Monoclinic Zr2HfTaNbC5 from first principles

Zr2HfTaNbC5 was derived from Zr2Ta2NbC5 (Cm; itself made from TaC by substitution) by replacing 50% of the Ta by Hf in an ordered pattern.

Method
Structure relaxed by r2SCAN in the program VASP. Relaxed separately: PBEsol (VASP) and the machine-learned potential MACE-MPA-0.

Computing times, on virtual CPUs of a shared Intel Xeon server
Method | k-points | One run
r2SCAN (VASP) | 9×9×7 | not given
r2SCAN (GPAW) | 9×9×7 | 7.7 min on 8 CPUs
PBEsol (VASP) | 9×9×7 | not given
SCAN (VASP) | 9×9×7 | not given
MACE-MPA-0 | n/a | under 1 s on 1 CPU
One run is the wall time to compute the 10-atom cell from scratch, at fixed geometry with those k-points, plus any analysis of its bands, orbitals and charges, which differs between methods.

The formation energy's elemental references include diamond-cubic C. The density of states is a broadened average over interpolated bands, and can be 20% or more from the value at the Fermi level itself.

Structure
The crystal is monoclinic, Cm (No. 8), with a = 10.261 Å, b = 4.598 Å, c = 7.256 Å, β = 134.9°. Its sites are C 2a (0.3039, 0, 0.407), 2a (0.8959, 0, 0.204), 2a (0.5052, 0, 0.001), 2a (0.0943, 0, 0.791), 2a (0.7012, 0, 0.599); Zr 2a (0.0015, 0, 0.002), 2a (0.3979, 0, 0.197); Nb 2a (0.5987, 0, 0.798); Hf 2a (0.1996, 0, 0.600); Ta 2a (0.8017, 0, 0.403).

Properties
Method | Formation energy (eV/atom) | Volume per atom (Å³) | Bulk modulus (GPa) | Density of states within 0.4 eV of E_F (states/eV per atom)
r2SCAN | −0.971 | 12.12 | n/a | 0.25
PBEsol | −0.862 | 11.86 | n/a | 0.26
MACE-MPA-0 | −0.826 | 12.23 | 307 | n/a

It has no band gap in r2SCAN.

Stability
At 0 K, MACE-MPA-0 finds no imaginary vibration in a supercell of 80 atoms.